Computed properties of Pd3Ta2S8 (P-3m1)

This crystal was modelled from Pd3V2S8 (P-3m1) by replacing V by Ta.

We optimised the atoms and lattice with plane-wave r2SCAN+D3(BJ) in our DFT code, keeping the symmetry. For comparison we relaxed it with the hybrid HSE06+D3(BJ) (our DFT code) and rVV10 (our DFT code).

Computing times, on virtual CPUs of a shared AMD EPYC server
Method | k-points | One run
r2SCAN+D3(BJ) (our DFT code) | 5×5×5 | 76 s on 1 CPU
r2SCAN+D3(BJ) (VASP) | 5×5×5 | not given
rVV10 (our DFT code) | 5×5×5 | 43 s on 1 CPU
r2SCAN+SOC (our DFT code) | 5×5×5 | 77 s on 2 CPUs
TASK (VASP) | 5×5×5 | not given
LC-ωPBE (VASP) | 3×3×3 | not given
HSE06+D3(BJ) (our DFT code) | 3×3×3 | 45 s on 2 CPUs
One run is the wall time to compute the 13-atom cell from scratch, at fixed geometry with those k-points, plus any analysis of its bands, orbitals and charges, which differs between methods. Semilocal runs correct the energies, forces and stresses of HSE06+D3(BJ) (our DFT code) for a coarse k-mesh, and a single run's time leaves them out.

The formation energy's elemental references include the S8 molecule. HSE06+D3(BJ) (our DFT code): In tests on layered crystals, this functional made a layer's own lattice about 1% too small, and put the layers about 3% too close. The HSE06+D3(BJ) k-mesh is coarse, which can put its gap about 0.05 eV off.

{"space_group": "P-3m1 (No. 164)", "abc_angstrom": [7.209, 7.209, 6.926], "angles": [90, 90, 120], "sites": [["S", "2d", 0.6667, 0.3333, 0.3701], ["S", "6i", 0.1672, 0.3345, 0.1691], ["Ta", "2d", 0.3333, 0.6667, 0.3131], ["Pd", "3e", 0, 0.5, 0]]}

Ta has 4 S at 2.19 to 2.30 Å; Pd has 4 S at 2.38 Å.

Property | r2SCAN+D3(BJ) | HSE06+D3(BJ) | rVV10
Band gap (eV) | 1.18 | 2.00 | 0.89
Formation energy (eV/atom) | −0.764 | −0.753 | −0.700
Volume per atom (Å³) | 23.98 | 22.83 | 24.82
Harmonic-mean electron mass (m_e) | 1.281 | 1.422 | 1.409
Highest TO phonon at Γ (cm⁻¹) | n/a | n/a | 461

In r2SCAN+D3(BJ) the gap is indirect; the valence edge is mainly S p and Pd d; the conduction edge is mainly S p and Pd d. LC-ωPBE typically makes a semiconductor's gap 4.5 eV too wide. The hybrid LC-ωPBE in the program VASP disagrees on the band gap, giving 6.64 eV.

At 0 K, rVV10 finds no imaginary vibration at the zone centre.